Relaxed structures: WMoO6

A uniaxial stress strained WMoO6 along [100]. Positive strain is tensile. The atoms and the rest of the lattice relaxed, so that the only stress is the imposed one.

WMoO6 (P4mm), -0.8% uniaxial strain along [100], relaxed in PBE (doubtful):
{"group": "Pmm2", "cell": {"a": 5.271, "b": 5.331, "c": 4.122}, "sites": [["Mo", "1d", 0.5, 0.5, 0.9179], ["O", "1a", 0, 0, 0.5009], ["O", "1d", 0.5, 0.5, 0.5036], ["O", "4i", 0.2504, 0.2505, 0.9998], ["W", "1a", 0, 0, 0.0782]]}

WMoO6 (P4mm), +0.8% uniaxial strain along [100], relaxed in PBE:
{"group": "Pmm2", "cell": {"a": 5.295, "b": 5.356, "c": 4.093}, "sites": [["Mo", "1d", 0.5, 0.5, 0.0786], ["O", "1a", 0, 0, 0.499], ["O", "1d", 0.5, 0.5, 0.4964], ["O", "4i", 0.2504, 0.2504, 0.0001], ["W", "1a", 0, 0, 0.9256]]}

WMoO6 (P4mm), +1.6% uniaxial strain along [100], relaxed in PBE:
{"group": "Pmm2", "cell": {"a": 5.276, "b": 5.398, "c": 4.079}, "sites": [["Mo", "1d", 0.5, 0.5, 0.0769], ["O", "1a", 0, 0, 0.499], ["O", "1d", 0.5, 0.5, 0.4963], ["O", "4i", 0.2504, 0.2504, 0.0001], ["W", "1a", 0, 0, 0.9274]]}

WMoO6 (P4mm), +1.6% uniaxial strain along [100], other dimensions held, relaxed in PBE (doubtful):
{"group": "Pmm2", "cell": {"a": 5.313, "b": 5.398, "c": 4.107}, "sites": [["Mo", "1d", 0.5, 0.5, 0.076], ["O", "1a", 0, 0, 0.5029], ["O", "1d", 0.5, 0.5, 0.4923], ["O", "4i", 0.2503, 0.2503, 0.0002], ["W", "1a", 0, 0, 0.928]]}
